Monoclinic Gd2Fe17B2 from first principles

The starting structure is that of Tb2Fe17C2 (C2/m), with Tb replaced by Gd, and C replaced by B.

Method
VASP relaxed the atoms and the lattice in PBE+U, with PBE PAW potentials (B, Fe_pv, Gd), a 520 eV cutoff, Gaussian smearing of 0.1 eV, U = 6 eV on Gd f and 4×4×4 k-points along the computed cell's own vectors. The spins are collinear and spin–orbit coupling is left out, so no moment has an orbital part. An atom's moment is the part within a sphere round it, so the atoms' moments needn't add up to the cell's. In a test, such moments on V to Ni lay typically 0.2 to 0.4 μB from measured ordered moments. In a test, a search of spin orders like the one below ended with antiparallel spins for three in four known antiferromagnets, and with parallel ones for seven in eight ferromagnets.

Computing times, on virtual CPUs of a shared Intel Xeon server
Method | k-points | Work | Runs | Total CPU time
PBE+U (VASP) | 4×4×4 | 1 cell of 21 atoms, relaxed | 3 | 5.5 h
A total includes any relaxation, mostly from another method's geometry, and further runs for band edges, spin states, other properties or references, whose cells and meshes can differ.

The PBE+U formation energy is against the pure elements, each relaxed by the same method, and has no fitted corrections. In a test on known compounds, such values lay typically 0.05 eV per atom from measured enthalpies, and over 0.18 in one case of ten. It doesn't show whether the crystal is stable against other compounds.

Results
Property | Method and value
Net spin moment of the 21-atom cell | PBE+U gives 22.06 μB
Formation energy | PBE+U gives −0.053 eV/atom
Volume | PBE+U gives 12.90 Å³ per atom

In PBE+U the state given has antiparallel spins that don't cancel, and no gap or one of under 0.1 eV. Its spins started with sizes of 3 μB on Fe and 7 μB on Gd. The crystal was first relaxed from a start with the spin of Gd opposed to those of the 3d metals, and one other pattern of signs was then tried at that geometry. The first state is the one given. The other had parallel spins, with a net moment of 50.19 μB for this cell, and lay 30 meV per atom of Fe or Gd above it. An order that wasn't tried may lie lower. The relaxation kept the symmetry of the atoms and their starting spins. Any distortions of under 0.02 Å were then averaged out.

Structure
The crystal is monoclinic, C2/m (No. 12), with a = 9.692 Å, b = 8.672 Å, c = 6.516 Å, β = 98.5°. These and the sites are of the conventional cell, and the computed one has 21 atoms.

Element | Site | Position | Spin moment in PBE+U (μB)
B | 4f | 1/4, 1/4, 1/2 | −0.17
Fe | 4i | 0.9034, 0, 0.0963 | 2.66
Fe | 4i | 0.3416, 0, 0.1489 | 2.57
Fe | 8j | 0.4059, 0.2545, 0.3382 | 2.14
Fe | 4g | 0, 0.2870, 0 | 2.40
Fe | 8j | 0.1398, 0.1393, 0.2772 | 1.86
Fe | 2c | 0, 0, 1/2 | 2.52
Fe | 4e | 1/4, 1/4, 0 | 2.34
Gd | 4i | 0.6502, 0, 0.3297 | −7.07